Relaxed structures: VAu3

Films of VAu3 were cut with (001), (100) or (101) faces. Each has the bulk's composition, and bare surfaces. Indices refer to the conventional cell of the ordered crystal (P4/nmm). On the cubic axes of the simpler crystal in which V and Au aren't told apart, (001) is of the type {100}, (100) is of the type {100} and (101) is of the type {410}. The in-plane lattice was held at the bulk's, and all atoms relaxed.

The (001) surface of VAu3 (P4/nmm), 13.3 Å film, relaxed in r2SCAN:
8
Lattice="3.1241 0 0 0 3.1241 0 0 0 24.5725" pbc="T T F"
Au 1.562 0 6.469
Au 0 1.562 8.235
Au 1.562 0 10.069
V 0 1.562 11.674
V 1.562 0 12.898
Au 0 1.562 14.504
Au 1.562 0 16.337
Au 0 1.562 18.104

The (001) surface of VAu3 (P4/nmm), 13.3 Å film, relaxed in PBEsol:
8
Lattice="3.1073 0 0 0 3.1073 0 0 0 24.5725" pbc="T T F"
Au 1.554 0 6.567
Au 0 1.554 8.298
Au 1.554 0 10.094
V 0 1.554 11.682
V 1.554 0 12.891
Au 0 1.554 14.478
Au 1.554 0 16.275
Au 0 1.554 18.006

The (101) surface of VAu3 (P4/nmm), 9.1 Å film, relaxed in r2SCAN:
24
Lattice="13.927 0 0 0 3.1241 0 0 0 21.5669" pbc="T T F"
Au 11.484 0 6.338
Au 5.196 1.562 6.992
Au 2.936 0 7.07
V 0.047 0 7.601
Au 9.381 1.562 7.601
Au 7.126 0 8.299
V 12.146 1.562 8.3
Au 1.745 1.562 9.031
V 13.47 0 9.751
Au 5.123 1.562 9.754
Au 10.626 0 9.851
Au 8.259 1.562 10.502
Au 3.158 0 11.065
Au 0.791 1.562 11.716
Au 6.294 0 11.812
V 11.874 1.562 11.816
Au 9.672 0 12.536
V 13.198 0 13.267
Au 4.291 1.562 13.268
Au 2.036 0 13.966
V 11.37 1.562 13.965
Au 8.481 1.562 14.497
Au 6.221 0 14.575
Au 13.86 1.562 15.229

The (101) surface of VAu3 (P4/nmm), 9.1 Å film, relaxed in PBEsol:
24
Lattice="13.6943 0 0 0 3.1073 0 0 0 21.5669" pbc="T T F"
Au 11.309 0 6.37
Au 5.143 1.554 6.999
Au 2.912 0 7.139
V 0.092 0 7.633
Au 9.248 1.554 7.61
Au 7.028 0 8.319
V 11.967 1.554 8.317
Au 1.757 1.554 9.096
Au 5.047 1.554 9.747
Au 10.431 0 9.826
V 13.255 0 9.787
Au 8.094 1.554 10.474
Au 3.132 0 11.093
Au 0.795 1.554 11.741
Au 6.179 0 11.82
V 11.666 1.554 11.78
Au 9.469 0 12.471
Au 4.198 1.554 13.248
V 12.953 0 13.25
V 11.134 1.554 13.934
Au 1.978 0 13.957
Au 8.314 1.554 14.428
Au 6.084 0 14.568
Au 13.612 1.554 15.197
